Relaxed structures: Pd2GeSi

In Pd2GeSi, a fraction x of the Pd atoms was replaced by Pt. Every composition used one cell of 8 atoms with 4 of these sites, and the atoms and the lattice relaxed.

Pd3PtGe2Si2 (Pm), relaxed in PBEsol (GPAW):
{"group": "Pm", "cell": {"a": 5.675, "b": 3.54, "c": 6.096, "beta": 90.04}, "sites": [["Ge", "1a", 0.9338, 0, 0.4191], ["Ge", "1b", 0.0668, 0.5, 0.9209], ["Pd", "1a", 0.262, 0, 0.6873], ["Pd", "1b", 0.2569, 0.5, 0.3094], ["Pd", "1b", 0.7365, 0.5, 0.1916], ["Pt", "1a", 0.7417, 0, 0.8094], ["Si", "1a", 0.4323, 0, 0.0806], ["Si", "1b", 0.57, 0.5, 0.5817]]}
